Relaxed structures: UNiP2

Biaxial strain was applied to UNiP2 in the (001) plane. Positive strain is tensile. The atoms and the rest of the lattice relaxed, so that the only stress is the imposed one.

UNiP2 (P4/nmm), +0.5% biaxial strain in the (001) plane, spin-polarized, relaxed in PBEsol:
{"group": "P4/nmm", "origin": 2, "cell": {"a": 3.714, "c": 8.903}, "sites": [["Ni", "2a", 0.25, 0.75, 0], ["P", "2b", 0.25, 0.75, 0.5], ["P", "2c", 0.25, 0.25, 0.1534], ["U", "2c", 0.25, 0.25, 0.7368]]}

UNiP2 (P4/nmm), +1% biaxial strain in the (001) plane, spin-polarized, relaxed in PBEsol:
{"group": "P4/nmm", "origin": 2, "cell": {"a": 3.732, "c": 8.848}, "sites": [["Ni", "2a", 0.25, 0.75, 0], ["P", "2b", 0.25, 0.75, 0.5], ["P", "2c", 0.25, 0.25, 0.1536], ["U", "2c", 0.25, 0.25, 0.7371]]}

UNiP2 (P4/nmm), +1.5% biaxial strain in the (001) plane, spin-polarized, relaxed in PBEsol:
{"group": "P4/nmm", "origin": 2, "cell": {"a": 3.751, "c": 8.794}, "sites": [["Ni", "2a", 0.25, 0.75, 0], ["P", "2b", 0.25, 0.75, 0.5], ["P", "2c", 0.25, 0.25, 0.1537], ["U", "2c", 0.25, 0.25, 0.7374]]}

UNiP2 (P4/nmm), +1.5% biaxial strain in the (001) plane, other dimensions held, spin-polarized, relaxed in PBEsol:
{"group": "P4/nmm", "origin": 2, "cell": {"a": 3.751, "c": 8.959}, "sites": [["Ni", "2a", 0.25, 0.75, 0], ["P", "2b", 0.25, 0.75, 0.5], ["P", "2c", 0.25, 0.25, 0.1516], ["U", "2c", 0.25, 0.25, 0.7372]]}
